Trigonal VSnGe from first principles

VSnGe was built from VSi2 (P6422) by replacing 50% of the Si by Ge in an ordered pattern, then replacing Si by Sn.

VASP relaxed the cell in PBEsol, with PBE PAW potentials (V_sv, Ge_d, Sn_d), a 500 eV cutoff, Gaussian smearing of 0.1 eV. That geometry also served for r2SCAN (GPAW) and MS1 (VASP). A copy was also relaxed with the machine-learned potential PET-OMat-S.

Computing times, on virtual CPUs of a shared AMD EPYC server
Method | k-points | One run
PBEsol (VASP) | 8×8×5 | not given
r2SCAN (GPAW) | 8×8×5 | 6.1 min on 8 CPUs
MS1 (VASP) | 8×8×5 | not given
PET-OMat-S | n/a | under 1 s on 1 CPU
PBEsol+DMFT (w2dynamics) | 8×8×6 | not given
One run is the wall time to compute the 9-atom cell from scratch, at fixed geometry with those k-points, plus any analysis of its bands, orbitals and charges, which differs between methods. DMFT's k-points and times are for primitive cells, which can have fewer atoms, and one run covers its bands and all the iterations of its loop.

MS1 is a meta-GGA “made simple”, with one fitted parameter. The density of states is a broadened average over interpolated bands, and can be 20% or more from the value at the Fermi level itself. The spins were started parallel, and another order may lie lower.

Formation energy (eV/atom): PBEsol gives −0.049, PET-OMat-S gives 0.047
Spin moment per atom (μB): PBEsol gives 0.09, r2SCAN gives 0.26, MS1 gives 0.32
Volume per atom (Å³): PBEsol gives 16.68, PET-OMat-S gives 17.27
Bulk modulus (GPa): PET-OMat-S gives 121
Density of states at E_F (states/eV per atom): PBEsol gives 0.70, r2SCAN gives 0.51, MS1 gives 0.43

It has no band gap in PBEsol, and the states at the Fermi level are mainly V d. Dynamical mean-field theory (PBEsol+DMFT in w2dynamics; U = 4.9 eV and J = 0.64 eV on V d) describes the paramagnet at 600 K. Such results depend on U and J. The paramagnet is a Fermi liquid. It has a mass enhancement of 1.4 and no large unscreened d moment.

At 0 K, PET-OMat-S finds no imaginary vibration in a supercell of 72 atoms.

data_VSnGe
_symmetry_space_group_name_H-M 'P3112'
_symmetry_Int_Tables_number 151
_cell_length_a 5.008
_cell_length_b 5.008
_cell_length_c 6.91
_cell_angle_alpha 90
_cell_angle_beta 90
_cell_angle_gamma 120
loop_
_atom_site_label
_atom_site_fract_x
_atom_site_fract_y
_atom_site_fract_z
Sn1 0.6636 0.8318 0
Ge1 0.3412 0.1706 0
V1 0.9816 0.4908 0